Relaxed structures: TaMoSe3Te

In TaMoSe3Te, one Te atom in 4 was replaced by P or Sb. All runs used one cell of 24 atoms, in which the atoms and the lattice relaxed.

P substituting for Te in TaMoSe3Te (P3m1), 1 in 4, relaxed in rev-vdW-DF2 (VASP):
{"group": "P3m1", "cell": {"a": 6.809, "c": 13.222}, "sites": [["Mo", "1c", "2/3", "1/3", 0.2557], ["Mo", "3d", 0.1668, 0.3336, 0.2543], ["P", "1c", "2/3", "1/3", 0.8566], ["Se", "1a", 0, 0, 0.1306], ["Se", "1a", 0, 0, 0.3787], ["Se", "1c", "2/3", "1/3", 0.6074], ["Se", "3d", 0.0013, 0.5006, 0.379], ["Se", "3d", 0.1661, 0.3322, 0.6147], ["Se", "3d", 0.501, 0.0021, 0.1304], ["Ta", "1a", 0, 0, 0.7413], ["Ta", "3d", 0.5047, 0.0094, 0.7413], ["Te", "3d", 0.1669, 0.3338, 0.8903]]}

Sb substituting for Te in TaMoSe3Te (P3m1), 1 in 4, relaxed in rev-vdW-DF2 (VASP):
{"group": "P3m1", "cell": {"a": 6.759, "c": 13.45}, "sites": [["Mo", "1c", "2/3", "1/3", 0.2566], ["Mo", "3d", 0.1665, 0.3329, 0.2568], ["Sb", "1c", "2/3", "1/3", 0.9042], ["Se", "1a", 0, 0, 0.1334], ["Se", "1a", 0, 0, 0.3796], ["Se", "1c", "2/3", "1/3", 0.5995], ["Se", "3d", 0.0002, 0.5001, 0.3793], ["Se", "3d", 0.0006, 0.5003, 0.134], ["Se", "3d", 0.1691, 0.3383, 0.6117], ["Ta", "1a", 0, 0, 0.7358], ["Ta", "3d", 0.5096, 0.0192, 0.7324], ["Te", "3d", 0.1658, 0.3316, 0.8827]]}
